Relaxed structures: Ga2PAs

Biaxial strain was applied to Ga2PAs in the (0001) plane. Positive strain is tensile. The atoms and the rest of the lattice relaxed, so that the only stress is the imposed one.

Ga2PAs (P3m1), relaxed in WC (GPAW):
{"group": "P3m1", "cell": {"a": 3.936, "c": 6.489}, "sites": [["As", "1c", "2/3", "1/3", 0.8731], ["Ga", "1b", "1/3", "2/3", 0.0072], ["Ga", "1c", "2/3", "1/3", 0.493], ["P", "1b", "1/3", "2/3", 0.3747]]}

Ga2PAs (P3m1), relaxed in vdW-DF2 (SIESTA):
{"group": "P3m1", "cell": {"a": 4.09, "c": 6.764}, "sites": [["As", "1c", "2/3", "1/3", 0.8735], ["Ga", "1b", "1/3", "2/3", 0.0079], ["Ga", "1c", "2/3", "1/3", 0.4929], ["P", "1b", "1/3", "2/3", 0.3737]]}

Ga2PAs (P3m1), -1% biaxial strain in the (0001) plane, relaxed in r2SCAN (VASP):
{"group": "P3m1", "cell": {"a": 3.877, "c": 6.485}, "sites": [["As", "1c", "2/3", "1/3", 0.8722], ["Ga", "1b", "1/3", "2/3", 0.0087], ["Ga", "1c", "2/3", "1/3", 0.4936], ["P", "1b", "1/3", "2/3", 0.3736]]}

Ga2PAs (P3m1), -1% biaxial strain in the (0001) plane, relaxed in PBEsol (Quantum ESPRESSO):
{"group": "P3m1", "cell": {"a": 3.87, "c": 6.474}, "sites": [["As", "1c", "2/3", "1/3", 0.8719], ["Ga", "1b", "1/3", "2/3", 0.0092], ["Ga", "1c", "2/3", "1/3", 0.4932], ["P", "1b", "1/3", "2/3", 0.3737]]}

Ga2PAs (P3m1), -1% biaxial strain in the (0001) plane, relaxed in WC (GPAW):
{"group": "P3m1", "cell": {"a": 3.896, "c": 6.517}, "sites": [["As", "1c", "2/3", "1/3", 0.8719], ["Ga", "1b", "1/3", "2/3", 0.0084], ["Ga", "1c", "2/3", "1/3", 0.494], ["P", "1b", "1/3", "2/3", 0.3737]]}

Ga2PAs (P3m1), -1% biaxial strain in the (0001) plane, relaxed in vdW-DF2 (SIESTA):
{"group": "P3m1", "cell": {"a": 4.049, "c": 6.781}, "sites": [["As", "1c", "2/3", "1/3", 0.8727], ["Ga", "1b", "1/3", "2/3", 0.0087], ["Ga", "1c", "2/3", "1/3", 0.4933], ["P", "1b", "1/3", "2/3", 0.3732]]}

Ga2PAs (P3m1), -0.5% biaxial strain in the (0001) plane, relaxed in r2SCAN (VASP):
{"group": "P3m1", "cell": {"a": 3.897, "c": 6.473}, "sites": [["As", "1c", "2/3", "1/3", 0.8727], ["Ga", "1b", "1/3", "2/3", 0.0081], ["Ga", "1c", "2/3", "1/3", 0.4932], ["P", "1b", "1/3", "2/3", 0.374]]}

Ga2PAs (P3m1), -0.5% biaxial strain in the (0001) plane, relaxed in PBEsol (Quantum ESPRESSO):
{"group": "P3m1", "cell": {"a": 3.89, "c": 6.461}, "sites": [["As", "1c", "2/3", "1/3", 0.8725], ["Ga", "1b", "1/3", "2/3", 0.0086], ["Ga", "1c", "2/3", "1/3", 0.4927], ["P", "1b", "1/3", "2/3", 0.3742]]}

Ga2PAs (P3m1), -0.5% biaxial strain in the (0001) plane, relaxed in WC (GPAW):
{"group": "P3m1", "cell": {"a": 3.916, "c": 6.503}, "sites": [["As", "1c", "2/3", "1/3", 0.8725], ["Ga", "1b", "1/3", "2/3", 0.0078], ["Ga", "1c", "2/3", "1/3", 0.4935], ["P", "1b", "1/3", "2/3", 0.3742]]}

Ga2PAs (P3m1), -0.5% biaxial strain in the (0001) plane, relaxed in vdW-DF2 (SIESTA):
{"group": "P3m1", "cell": {"a": 4.069, "c": 6.773}, "sites": [["As", "1c", "2/3", "1/3", 0.8731], ["Ga", "1b", "1/3", "2/3", 0.0083], ["Ga", "1c", "2/3", "1/3", 0.4931], ["P", "1b", "1/3", "2/3", 0.3735]]}

Ga2PAs (P3m1), +0.5% biaxial strain in the (0001) plane, relaxed in r2SCAN (VASP):
{"group": "P3m1", "cell": {"a": 3.936, "c": 6.451}, "sites": [["As", "1c", "2/3", "1/3", 0.8738], ["Ga", "1b", "1/3", "2/3", 0.007], ["Ga", "1c", "2/3", "1/3", 0.4925], ["P", "1b", "1/3", "2/3", 0.3747]]}

Ga2PAs (P3m1), +0.5% biaxial strain in the (0001) plane, relaxed in PBEsol (Quantum ESPRESSO):
{"group": "P3m1", "cell": {"a": 3.929, "c": 6.436}, "sites": [["As", "1c", "2/3", "1/3", 0.8736], ["Ga", "1b", "1/3", "2/3", 0.0075], ["Ga", "1c", "2/3", "1/3", 0.4918], ["P", "1b", "1/3", "2/3", 0.375]]}

Ga2PAs (P3m1), +0.5% biaxial strain in the (0001) plane, relaxed in WC (GPAW):
{"group": "P3m1", "cell": {"a": 3.955, "c": 6.475}, "sites": [["As", "1c", "2/3", "1/3", 0.8737], ["Ga", "1b", "1/3", "2/3", 0.0067], ["Ga", "1c", "2/3", "1/3", 0.4925], ["P", "1b", "1/3", "2/3", 0.3751]]}

Ga2PAs (P3m1), +0.5% biaxial strain in the (0001) plane, relaxed in vdW-DF2 (SIESTA):
{"group": "P3m1", "cell": {"a": 4.11, "c": 6.756}, "sites": [["As", "1c", "2/3", "1/3", 0.8739], ["Ga", "1b", "1/3", "2/3", 0.0075], ["Ga", "1c", "2/3", "1/3", 0.4927], ["P", "1b", "1/3", "2/3", 0.3739]]}

Ga2PAs (P3m1), +1% biaxial strain in the (0001) plane, relaxed in r2SCAN (VASP):
{"group": "P3m1", "cell": {"a": 3.955, "c": 6.441}, "sites": [["As", "1c", "2/3", "1/3", 0.8742], ["Ga", "1b", "1/3", "2/3", 0.0066], ["Ga", "1c", "2/3", "1/3", 0.4922], ["P", "1b", "1/3", "2/3", 0.375]]}

Ga2PAs (P3m1), +1% biaxial strain in the (0001) plane, relaxed in PBEsol (Quantum ESPRESSO):
{"group": "P3m1", "cell": {"a": 3.949, "c": 6.424}, "sites": [["As", "1c", "2/3", "1/3", 0.8742], ["Ga", "1b", "1/3", "2/3", 0.007], ["Ga", "1c", "2/3", "1/3", 0.4914], ["P", "1b", "1/3", "2/3", 0.3754]]}

Ga2PAs (P3m1), +1% biaxial strain in the (0001) plane, relaxed in WC (GPAW):
{"group": "P3m1", "cell": {"a": 3.975, "c": 6.462}, "sites": [["As", "1c", "2/3", "1/3", 0.8742], ["Ga", "1b", "1/3", "2/3", 0.0061], ["Ga", "1c", "2/3", "1/3", 0.4921], ["P", "1b", "1/3", "2/3", 0.3755]]}

Ga2PAs (P3m1), +1% biaxial strain in the (0001) plane, relaxed in vdW-DF2 (SIESTA):
{"group": "P3m1", "cell": {"a": 4.13, "c": 6.748}, "sites": [["As", "1c", "2/3", "1/3", 0.8743], ["Ga", "1b", "1/3", "2/3", 0.0071], ["Ga", "1c", "2/3", "1/3", 0.4925], ["P", "1b", "1/3", "2/3", 0.3741]]}

Ga2PAs (P3m1), +1% biaxial strain in the (0001) plane, other dimensions held, relaxed in r2SCAN (VASP):
{"group": "P3m1", "cell": {"a": 3.955, "c": 6.462}, "sites": [["As", "1c", "2/3", "1/3", 0.8741], ["Ga", "1b", "1/3", "2/3", 0.0068], ["Ga", "1c", "2/3", "1/3", 0.4924], ["P", "1b", "1/3", "2/3", 0.3748]]}

Ga2PAs (P3m1), +1% biaxial strain in the (0001) plane, other dimensions held, relaxed in PBEsol (Quantum ESPRESSO):
{"group": "P3m1", "cell": {"a": 3.949, "c": 6.448}, "sites": [["As", "1c", "2/3", "1/3", 0.8739], ["Ga", "1b", "1/3", "2/3", 0.0072], ["Ga", "1c", "2/3", "1/3", 0.4917], ["P", "1b", "1/3", "2/3", 0.3751]]}

Ga2PAs (P3m1), +1% biaxial strain in the (0001) plane, other dimensions held, relaxed in WC (GPAW):
{"group": "P3m1", "cell": {"a": 3.975, "c": 6.489}, "sites": [["As", "1c", "2/3", "1/3", 0.874], ["Ga", "1b", "1/3", "2/3", 0.0064], ["Ga", "1c", "2/3", "1/3", 0.4924], ["P", "1b", "1/3", "2/3", 0.3752]]}

Ga2PAs (P3m1), +1% biaxial strain in the (0001) plane, other dimensions held, relaxed in vdW-DF2 (SIESTA):
{"group": "P3m1", "cell": {"a": 4.13, "c": 6.764}, "sites": [["As", "1c", "2/3", "1/3", 0.8742], ["Ga", "1b", "1/3", "2/3", 0.0072], ["Ga", "1c", "2/3", "1/3", 0.4927], ["P", "1b", "1/3", "2/3", 0.374]]}
